Triclinic KNa2Pb2Cl8 from first principles

This crystal was derived from K3Pb2Cl8 (P-1) by replacing 66.7% of the K by Na in an ordered pattern.

Method
r2SCAN: meta-GGA DFT (VASP), gave the structure
PBEsol: plane-wave DFT (VASP), relaxed for itself
PET-MAD-S 1.6: machine-learned potential, relaxed for itself

Computing times, on virtual CPUs of a shared Intel Xeon server
Method | k-points | One run
r2SCAN (VASP) | 5×5×5 | 3.5 min on 16 CPUs
PBEsol (VASP) | 5×5×5 | 2.6 min on 8 CPUs
PET-MAD-S 1.6 | n/a | under 1 s on 1 CPU
One run is the wall time to compute the 13-atom cell from scratch, at fixed geometry with those k-points, plus any analysis of its bands, orbitals and charges, which differs between methods.

The density of states is a broadened average over interpolated bands, and can be 20% or more from the value at the Fermi level itself.

Properties
Method | Formation energy (eV/atom) | Volume per atom (Å³) | Bulk modulus (GPa) | Density of states within 0.4 eV of E_F (states/eV per atom)
r2SCAN | −1.548 | 30.36 | n/a | 0.28
PBEsol | −1.358 | 30.36 | n/a | 0.31
PET-MAD-S 1.6 | −1.579 | 30.72 | 10 | n/a

It has no band gap in r2SCAN, and the states at the Fermi level are mainly Cl p and Pb s.

Stability
At 0 K, PET-MAD-S 1.6 finds no imaginary vibration at the zone centre. Its r2SCAN energy of mixing from K3Pb2Cl8 and Na3Pb2Cl8 in the P-1 structure is +19 meV/atom.

Structure
The crystal is triclinic (P-1). Its primitive cell in POSCAR format:
KNa2Pb2Cl8
1.0
8.3718 -0.0571 0.0885
4.0174 7.5853 0.1561
4.2349 2.5531 6.2769
Cl K Na Pb
8 1 2 2
Direct
0.2367 0.293 0.754
0.7633 0.707 0.246
0.2159 0.2665 0.2596
0.7841 0.7335 0.7404
0.251 0.7301 0.7515
0.749 0.2699 0.2485
0.2703 0.7371 0.2342
0.7297 0.2629 0.7658
0 0 0
0.5 0 0
0 0.5 0.5
0 0.5 0
0.5 0.5 0